Relaxed structures: PbBi2Te4

In a sheet of PbBi2Te4, every Bi atom was replaced by In or Sb. Each began in the structure of PbBi2Te4, and the atoms and the in-plane lattice relaxed within its symmetry.

A sheet of PbBi2Te4, relaxed in r2SCAN (VASP):
7
Lattice="4.4583 0 0 -2.2291 3.861 0 0 0 24.3556" pbc="T T F"
Te 0 0 6.498
Bi 2.229 1.287 8.168
Te 0 2.574 10.21
Pb 0 0 12.178
Te 2.229 1.287 14.145
Bi 0 2.574 16.188
Te 0 0 17.858

A sheet of PbBi2Te4, relaxed in LAK (VASP):
7
Lattice="4.5702 0 0 -2.2851 3.9579 0 0 0 24.3556" pbc="T T F"
Te 0 0 6.391
Bi 2.285 1.319 8.059
Te 0 2.639 10.164
Pb 0 0 12.178
Te 2.285 1.319 14.191
Bi 0 2.639 16.297
Te 0 0 17.965

A sheet of PbIn2Te4, unstable to distortion according to a learned potential, relaxed in r2SCAN (VASP):
7
Lattice="4.3394 0 0 -2.1697 3.7581 0 0 0 23.86" pbc="T T F"
Te 0 0 6.501
In 2.17 1.253 7.947
Te 0 2.505 9.906
Pb 0 0 11.93
Te 2.17 1.253 13.954
In 0 2.505 15.913
Te 0 0 17.359

A sheet of PbIn2Te4, unstable to distortion according to a learned potential, relaxed in PBEsol (Quantum ESPRESSO):
7
Lattice="4.289 0 0 -2.1445 3.7144 0 0 0 23.86" pbc="T T F"
Te 0 0 6.546
In 2.145 1.238 8.005
Te 0 2.476 9.931
Pb 0 0 11.93
Te 2.145 1.238 13.929
In 0 2.476 15.854
Te 0 0 17.314

A sheet of PbIn2Te4, unstable to distortion according to a learned potential, relaxed in PBE (CP2K):
7
Lattice="4.3885 0 0 -2.1943 3.8006 0 0 0 23.86" pbc="T T F"
Te 0 0 6.463
In 2.194 1.267 7.935
Te 0 2.534 9.899
Pb 0 0 11.93
Te 2.194 1.267 13.961
In 0 2.534 15.925
Te 0 0 17.397

A sheet of PbSb2Te4, relaxed in r2SCAN (VASP):
7
Lattice="4.3739 0 0 -2.1869 3.7879 0 0 0 23.7647" pbc="T T F"
Te 0 0 6.275
Sb 2.187 1.263 7.91
Te 0 2.525 9.873
Pb 0 0 11.882
Te 2.187 1.263 13.892
Sb 0 2.525 15.855
Te 0 0 17.49

A sheet of PbSb2Te4, relaxed in LAK (VASP):
7
Lattice="4.482 0 0 -2.241 3.8815 0 0 0 23.7647" pbc="T T F"
Te 0 0 6.174
Sb 2.241 1.294 7.807
Te 0 2.588 9.825
Pb 0 0 11.882
Te 2.241 1.294 13.939
Sb 0 2.588 15.958
Te 0 0 17.591

A sheet of PbIn2Te4, held on the lattice of PbBi2Te4, relaxed in r2SCAN (VASP):
7
Lattice="4.4584 0 0 -2.2292 3.8611 0 0 0 24.3556" pbc="T T F"
Te 0 0 6.885
In 2.229 1.287 8.277
Te 0 2.574 10.22
Pb 0 0 12.178
Te 2.229 1.287 14.136
In 0 2.574 16.079
Te 0 0 17.47

A sheet of PbIn2Te4, held on the lattice of PbBi2Te4, relaxed in PBEsol (Quantum ESPRESSO):
7
Lattice="4.4017 0 0 -2.2009 3.812 0 0 0 24.3556" pbc="T T F"
Te 0 0 6.938
In 2.201 1.271 8.343
Te 0 2.541 10.248
Pb 0 0 12.178
Te 2.201 1.271 14.108
In 0 2.541 16.012
Te 0 0 17.417

A sheet of PbIn2Te4, held on the lattice of PbBi2Te4, relaxed in PBE (CP2K):
7
Lattice="4.496 0 0 -2.248 3.8937 0 0 0 24.3556" pbc="T T F"
Te 0 0 6.834
In 2.248 1.298 8.258
Te 0 2.596 10.207
Pb 0 0 12.178
Te 2.248 1.298 14.148
In 0 2.596 16.097
Te 0 0 17.521
